Co3AlCu3 (Imm2)

This crystal was derived from Co3AgCu3 (Imm2; itself made from Cu by substitution) by replacing Ag by Al.

How was it computed?
We optimised the atoms and lattice with plane-wave PBEsol in VASP, keeping the symmetry. We then ran v2-sregTM (VASP) on the result. For comparison we relaxed it with the machine-learned potential PET-OMat-S.

Computing times, on virtual CPUs of a shared Intel Xeon server
Method | k-points | One run
PBEsol (VASP) | 14×14×14 | not given
v2-sregTM (VASP) | 14×14×14 | not given
PET-OMat-S | n/a | under 1 s on 1 CPU
PBEsol+DMFT (w2dynamics) | 14×14×14 | 18 min on 16 CPUs
One run is the wall time to compute the 7-atom cell from scratch, at fixed geometry with those k-points, plus any analysis of its bands, orbitals and charges, which differs between methods. DMFT's k-points and times are for primitive cells, which can have fewer atoms, and one run covers its bands and all the iterations of its loop.

v2-sregTM is a simplified and regularised form of Tao and Mo's meta-GGA. The density of states is a broadened average over interpolated bands, and can be 20% or more from the value at the Fermi level itself. The spins were started parallel, and another order may lie lower.

Where are the atoms?
The crystal is orthorhombic (Imm2). Its primitive cell in POSCAR format:
Co3AlCu3
1.0
-2.5403 0 0
0 3.5333 0
1.2701 -1.7667 -8.7821
Co Cu Al
3 3 1
Direct
0.0051 0.0051 0.0101
0.5711 0.5711 0.1422
0.7095 0.7095 0.419
0.1422 0.1422 0.2845
0.2826 0.2826 0.5652
0.4319 0.4319 0.8638
0.8576 0.8576 0.7152

What does the calculation predict?
Property | PBEsol | PET-OMat-S | v2-sregTM
Formation energy (eV/atom) | 0.036 | 0.030 | n/a
Spin moment per atom (μB) | 0.62 | n/a | 0.68
Volume per atom (Å³) | 11.26 | 11.72 | n/a
Bulk modulus (GPa) | n/a | 154 | n/a
Density of states at E_F (states/eV per atom) | 0.84 | n/a | 0.74

It has no band gap in PBEsol, and the states at the Fermi level are mainly Co d. The force field EAM disagrees on the bulk modulus, giving 106 GPa. Dynamical mean-field theory (PBEsol+DMFT in w2dynamics; U = 7.3 eV and J = 0.88 eV on Co d) describes the paramagnet at 600 K. Such results depend on U and J. The paramagnet is a metal whose quasiparticles are damped, so its mass enhancement is rough. It has a mass enhancement of 2.6 and unscreened d moments of up to 1.0 μB.

What is known of its stability?
At 0 K, PET-OMat-S finds no imaginary vibration in a supercell of 56 atoms. In PBEsol it is unstable against its elements.